Relaxed structures: Y3Pd12Ag

One point defect at a time was put into Y3Pd12Ag: Y vacancy (site 2 of 2); Ag-on-Y antisite (site 2 of 2). The perfect cell has 32 atoms. Its lattice was held, and the atoms relaxed.

Y3Pd12Ag (P4/mmm), relaxed in r2SCAN+rVV10:
{"group": "P4/mmm", "cell": {"a": 4.053, "c": 16.09}, "sites": [["Ag", "1b", 0, 0, 0.5], ["Pd", "1c", 0.5, 0.5, 0], ["Pd", "1d", 0.5, 0.5, 0.5], ["Pd", "2h", 0.5, 0.5, 0.2542], ["Pd", "4i", 0, 0.5, 0.127], ["Pd", "4i", 0, 0.5, 0.3808], ["Y", "1a", 0, 0, 0], ["Y", "2g", 0, 0, 0.2547]]}

A neutral Y vacancy (site 2 of 2) in Y3Pd12Ag (P4/mmm), 32-atom cell, relaxed in r2SCAN:
{"group": "I4mm", "cell": {"a": 5.761, "c": 32.331}, "sites": [["Ag", "2a", 0, 0, 0.2548], ["Ag", "2a", 0, 0, 0.7509], ["Pd", "4b", 0, 0.5, 0.1272], ["Pd", "4b", 0, 0.5, 0.2526], ["Pd", "4b", 0, 0.5, 0.373], ["Pd", "4b", 0, 0.5, 0.4977], ["Pd", "8c", 0.242, 0.242, 0.813], ["Pd", "8c", 0.242, 0.242, 0.9328], ["Pd", "8c", 0.2474, 0.2474, 0.1918], ["Pd", "8c", 0.2483, 0.2483, 0.5623], ["Y", "2a", 0, 0, 0.1267], ["Y", "2a", 0, 0, 0.3724], ["Y", "2a", 0, 0, 0.4948], ["Y", "2a", 0, 0, 0.6282], ["Y", "2a", 0, 0, 0.9989]]}

A neutral Y vacancy (site 2 of 2) in Y3Pd12Ag (P4/mmm), 32-atom cell, relaxed in PBEsol:
{"group": "I4mm", "cell": {"a": 5.7, "c": 32.098}, "sites": [["Ag", "2a", 0, 0, 0.2545], ["Ag", "2a", 0, 0, 0.751], ["Pd", "4b", 0, 0.5, 0.1274], ["Pd", "4b", 0, 0.5, 0.2527], ["Pd", "4b", 0, 0.5, 0.3727], ["Pd", "4b", 0, 0.5, 0.4977], ["Pd", "8c", 0.2421, 0.2421, 0.8128], ["Pd", "8c", 0.2422, 0.2422, 0.9327], ["Pd", "8c", 0.2478, 0.2478, 0.192], ["Pd", "8c", 0.2486, 0.2486, 0.5624], ["Y", "2a", 0, 0, 0.1266], ["Y", "2a", 0, 0, 0.3726], ["Y", "2a", 0, 0, 0.4951], ["Y", "2a", 0, 0, 0.6279], ["Y", "2a", 0, 0, 0.9989]]}

A neutral Y vacancy (site 2 of 2) in Y3Pd12Ag (P4/mmm), 32-atom cell, relaxed in r2SCAN+rVV10:
{"group": "I4mm", "cell": {"a": 5.732, "c": 32.18}, "sites": [["Ag", "2a", 0, 0, 0.2548], ["Ag", "2a", 0, 0, 0.7509], ["Pd", "4b", 0, 0.5, 0.1272], ["Pd", "4b", 0, 0.5, 0.2527], ["Pd", "4b", 0, 0.5, 0.3729], ["Pd", "4b", 0, 0.5, 0.4977], ["Pd", "8c", 0.2417, 0.2417, 0.8131], ["Pd", "8c", 0.2418, 0.2418, 0.9326], ["Pd", "8c", 0.2475, 0.2475, 0.1919], ["Pd", "8c", 0.2484, 0.2484, 0.5623], ["Y", "2a", 0, 0, 0.1267], ["Y", "2a", 0, 0, 0.3724], ["Y", "2a", 0, 0, 0.4948], ["Y", "2a", 0, 0, 0.6282], ["Y", "2a", 0, 0, 0.9989]]}

A neutral Ag-on-Y antisite (site 2 of 2) in Y3Pd12Ag (P4/mmm), 32-atom cell, relaxed in r2SCAN:
{"group": "I4mm", "cell": {"a": 5.761, "c": 32.331}, "sites": [["Ag", "2a", 0, 0, 0.2524], ["Ag", "2a", 0, 0, 0.7502], ["Ag", "2a", 0, 0, 0.872], ["Pd", "4b", 0, 0.5, 0.1271], ["Pd", "4b", 0, 0.5, 0.251], ["Pd", "4b", 0, 0.5, 0.373], ["Pd", "4b", 0, 0.5, 0.499], ["Pd", "8c", 0.2463, 0.2463, 0.9349], ["Pd", "8c", 0.2472, 0.2472, 0.811], ["Pd", "8c", 0.2484, 0.2484, 0.191], ["Pd", "8c", 0.2493, 0.2493, 0.5631], ["Y", "2a", 0, 0, 0.1271], ["Y", "2a", 0, 0, 0.3727], ["Y", "2a", 0, 0, 0.4979], ["Y", "2a", 0, 0, 0.6279], ["Y", "2a", 0, 0, 0.9994]]}

A neutral Ag-on-Y antisite (site 2 of 2) in Y3Pd12Ag (P4/mmm), 32-atom cell, relaxed in PBEsol:
{"group": "I4mm", "cell": {"a": 5.7, "c": 32.098}, "sites": [["Ag", "2a", 0, 0, 0.2523], ["Ag", "2a", 0, 0, 0.7503], ["Ag", "2a", 0, 0, 0.872], ["Pd", "4b", 0, 0.5, 0.1273], ["Pd", "4b", 0, 0.5, 0.2511], ["Pd", "4b", 0, 0.5, 0.3728], ["Pd", "4b", 0, 0.5, 0.499], ["Pd", "8c", 0.2463, 0.2463, 0.9347], ["Pd", "8c", 0.2468, 0.2468, 0.8109], ["Pd", "8c", 0.2488, 0.2488, 0.1913], ["Pd", "8c", 0.2493, 0.2493, 0.5631], ["Y", "2a", 0, 0, 0.127], ["Y", "2a", 0, 0, 0.3728], ["Y", "2a", 0, 0, 0.4981], ["Y", "2a", 0, 0, 0.6277], ["Y", "2a", 0, 0, 0.9994]]}

A neutral Ag-on-Y antisite (site 2 of 2) in Y3Pd12Ag (P4/mmm), 32-atom cell, relaxed in r2SCAN+rVV10:
{"group": "I4mm", "cell": {"a": 5.732, "c": 32.18}, "sites": [["Ag", "2a", 0, 0, 0.2524], ["Ag", "2a", 0, 0, 0.7503], ["Ag", "2a", 0, 0, 0.872], ["Pd", "4b", 0, 0.5, 0.1272], ["Pd", "4b", 0, 0.5, 0.2511], ["Pd", "4b", 0, 0.5, 0.3729], ["Pd", "4b", 0, 0.5, 0.499], ["Pd", "8c", 0.2462, 0.2462, 0.9348], ["Pd", "8c", 0.2471, 0.2471, 0.811], ["Pd", "8c", 0.2485, 0.2485, 0.1912], ["Pd", "8c", 0.2493, 0.2493, 0.5631], ["Y", "2a", 0, 0, 0.1271], ["Y", "2a", 0, 0, 0.3727], ["Y", "2a", 0, 0, 0.4979], ["Y", "2a", 0, 0, 0.6279], ["Y", "2a", 0, 0, 0.9993]]}
